Relaxed structures: CsCdBr3

In CsCdBr3, every Br atom was replaced by F, Cl or I. Each began in the structure of CsCdBr3, and the atoms and the lattice relaxed within its symmetry.

CsCdBr3 (Pm-3m), relaxed in BLYP (Quantum ESPRESSO):
{"group": "Pm-3m", "cell": {"a": 5.738}, "sites": [["Br", "3c", 0, 0.5, 0.5], ["Cd", "1b", 0.5, 0.5, 0.5], ["Cs", "1a", 0, 0, 0]]}

CsCdBr3 (Pm-3m), relaxed in MS2 (VASP):
{"group": "Pm-3m", "cell": {"a": 5.543}, "sites": [["Br", "3c", 0, 0.5, 0.5], ["Cd", "1b", 0.5, 0.5, 0.5], ["Cs", "1a", 0, 0, 0]]}

CsCdF3 (Pm-3m), relaxed in MS2 (VASP):
{"group": "Pm-3m", "cell": {"a": 4.489}, "sites": [["Cd", "1b", 0.5, 0.5, 0.5], ["Cs", "1a", 0, 0, 0], ["F", "3c", 0, 0.5, 0.5]]}

CsCdCl3 (Pm-3m), relaxed in MS2 (VASP):
{"group": "Pm-3m", "cell": {"a": 5.265}, "sites": [["Cd", "1b", 0.5, 0.5, 0.5], ["Cl", "3c", 0, 0.5, 0.5], ["Cs", "1a", 0, 0, 0]]}

CsCdI3 (Pm-3m), unstable to distortion according to a learned potential, relaxed in PBEsol (GPAW):
{"group": "Pm-3m", "cell": {"a": 5.892}, "sites": [["Cd", "1b", 0.5, 0.5, 0.5], ["Cs", "1a", 0, 0, 0], ["I", "3c", 0, 0.5, 0.5]]}

CsCdI3 (Pm-3m), unstable to distortion according to a learned potential, relaxed in BLYP (Quantum ESPRESSO):
{"group": "Pm-3m", "cell": {"a": 6.208}, "sites": [["Cd", "1b", 0.5, 0.5, 0.5], ["Cs", "1a", 0, 0, 0], ["I", "3c", 0, 0.5, 0.5]]}

CsCdI3 (Pm-3m), unstable to distortion according to a learned potential, relaxed in MS2 (VASP):
{"group": "Pm-3m", "cell": {"a": 5.957}, "sites": [["Cd", "1b", 0.5, 0.5, 0.5], ["Cs", "1a", 0, 0, 0], ["I", "3c", 0, 0.5, 0.5]]}

CsCdCl3 (Pm-3m), held on the lattice of CsCdBr3, relaxed in r2SCAN (VASP):
{"group": "Pm-3m", "cell": {"a": 5.549}, "sites": [["Cd", "1b", 0.5, 0.5, 0.5], ["Cl", "3c", 0, 0.5, 0.5], ["Cs", "1a", 0, 0, 0]]}

CsCdCl3 (Pm-3m), held on the lattice of CsCdBr3, relaxed in PBEsol (GPAW):
{"group": "Pm-3m", "cell": {"a": 5.479}, "sites": [["Cd", "1b", 0.5, 0.5, 0.5], ["Cl", "3c", 0, 0.5, 0.5], ["Cs", "1a", 0, 0, 0]]}

CsCdCl3 (Pm-3m), held on the lattice of CsCdBr3, relaxed in MS2 (VASP):
{"group": "Pm-3m", "cell": {"a": 5.543}, "sites": [["Cd", "1b", 0.5, 0.5, 0.5], ["Cl", "3c", 0, 0.5, 0.5], ["Cs", "1a", 0, 0, 0]]}
